Relaxed structures: Ti2Pt

In Ti2Pt, a fraction x of the Pt atoms was replaced by Zn. Every composition used one cell of 12 atoms with 4 of these sites, and the atoms and the lattice relaxed.

Ti2Pt (C2/m), relaxed in r2SCAN (our DFT code):
{"group": "C2/m", "cell": {"a": 4.446, "b": 4.444, "c": 5.303, "beta": 114.77}, "sites": [["Pt", "2a", 0, 0, 0], ["Ti", "4i", 0.1641, 0.5, 0.3283]]}

Ti2Pt (C2/m), relaxed in PBEsol (our DFT code):
{"group": "C2/m", "cell": {"a": 4.425, "b": 4.427, "c": 5.238, "beta": 114.97}, "sites": [["Pt", "2a", 0, 0, 0], ["Ti", "4i", 0.1644, 0.5, 0.3288]]}

Ti2Pt (C2/m), relaxed in SOGGA (VASP):
{"group": "C2/m", "cell": {"a": 4.412, "b": 4.413, "c": 5.221, "beta": 114.97}, "sites": [["Pt", "2a", 0, 0, 0], ["Ti", "4i", 0.1643, 0.5, 0.3287]]}

Ti2Pt (C2/m), relaxed in r2SCAN+SOC (our DFT code):
{"group": "C2/m", "cell": {"a": 4.449, "b": 4.448, "c": 5.288, "beta": 114.86}, "sites": [["Pt", "2a", 0, 0, 0], ["Ti", "4i", 0.1639, 0.5, 0.3279]]}

Ti2Pt (C2/m), relaxed in HSE06 (our DFT code):
{"group": "C2/m", "cell": {"a": 4.392, "b": 4.391, "c": 5.368, "beta": 114.13}, "sites": [["Pt", "2a", 0, 0, 0], ["Ti", "4i", 0.1649, 0.5, 0.3297]]}

Ti8ZnPt3 (C2/m), relaxed in PBEsol (our DFT code):
{"group": "C2/m", "cell": {"a": 8.796, "b": 8.803, "c": 5.286, "beta": 114.54}, "sites": [["Pt", "2b", 0, 0.5, 0], ["Pt", "4e", 0.25, 0.25, 0], ["Ti", "4i", 0.1679, 0, 0.6737], ["Ti", "4i", 0.1681, 0.5, 0.6707], ["Ti", "8j", 0.0824, 0.2493, 0.3291], ["Zn", "2a", 0, 0, 0]]}

Ti8ZnPt3 (C2/m), relaxed in SOGGA (VASP):
{"group": "C2/m", "cell": {"a": 8.771, "b": 8.779, "c": 5.269, "beta": 114.56}, "sites": [["Pt", "2b", 0, 0.5, 0], ["Pt", "4e", 0.25, 0.25, 0], ["Ti", "4i", 0.1679, 0, 0.6741], ["Ti", "4i", 0.1682, 0.5, 0.6708], ["Ti", "8j", 0.0823, 0.2493, 0.329], ["Zn", "2a", 0, 0, 0]]}

Ti4ZnPt (started in Cmmm), relaxed in PBEsol (our DFT code):
{"group": "P2/m", "cell": {"a": 4.376, "b": 4.38, "c": 5.34, "beta": 114.17}, "sites": [["Pt", "1e", 0.5, 0.5, 0], ["Ti", "2m", 0.336, 0, 0.6721], ["Ti", "2n", 0.1649, 0.5, 0.3297], ["Zn", "1a", 0, 0, 0]]}

Ti4ZnPt (started in Cmmm), relaxed in SOGGA (VASP):
{"group": "P2/m", "cell": {"a": 4.368, "b": 4.371, "c": 5.317, "beta": 114.24}, "sites": [["Pt", "1e", 0.5, 0.5, 0], ["Ti", "2m", 0.3362, 0, 0.6725], ["Ti", "2n", 0.1648, 0.5, 0.3295], ["Zn", "1a", 0, 0, 0]]}

Ti4ZnPt (Cmmm), relaxed in r2SCAN+SOC (our DFT code):
{"group": "Cmmm", "cell": {"a": 4.404, "b": 9.847, "c": 4.401}, "sites": [["Pt", "2c", 0, 0.5, 0.5], ["Ti", "4i", 0, 0.3362, 0], ["Ti", "4j", 0, 0.1641, 0.5], ["Zn", "2a", 0, 0, 0]]}

Ti4ZnPt (Cmmm), relaxed in HSE06 (our DFT code):
{"group": "Cmmm", "cell": {"a": 4.332, "b": 10.208, "c": 4.326}, "sites": [["Pt", "2c", 0, 0.5, 0.5], ["Ti", "4i", 0, 0.3348, 0], ["Ti", "4j", 0, 0.1647, 0.5], ["Zn", "2a", 0, 0, 0]]}

Ti8Zn3Pt (C2/m), relaxed in PBEsol (our DFT code):
{"group": "C2/m", "cell": {"a": 8.469, "b": 8.468, "c": 5.646, "beta": 111.96}, "sites": [["Pt", "2b", 0, 0.5, 0], ["Ti", "4i", 0.1671, 0, 0.6734], ["Ti", "4i", 0.169, 0.5, 0.6717], ["Ti", "8j", 0.0819, 0.249, 0.3275], ["Zn", "2a", 0, 0, 0], ["Zn", "4e", 0.25, 0.25, 0]]}

Ti8Zn3Pt (C2/m), relaxed in SOGGA (VASP):
{"group": "C2/m", "cell": {"a": 8.456, "b": 8.454, "c": 5.621, "beta": 112.03}, "sites": [["Pt", "2b", 0, 0.5, 0], ["Ti", "4i", 0.1673, 0, 0.674], ["Ti", "4i", 0.1689, 0.5, 0.6717], ["Ti", "8j", 0.0818, 0.249, 0.3272], ["Zn", "2a", 0, 0, 0], ["Zn", "4e", 0.25, 0.25, 0]]}

Ti2Zn (started in I4/mmm), relaxed in SOGGA (VASP):
{"group": "Fmmm", "cell": {"a": 4.181, "b": 4.189, "c": 10.669}, "sites": [["Ti", "8i", 0, 0, 0.3363], ["Zn", "4a", 0, 0, 0]]}
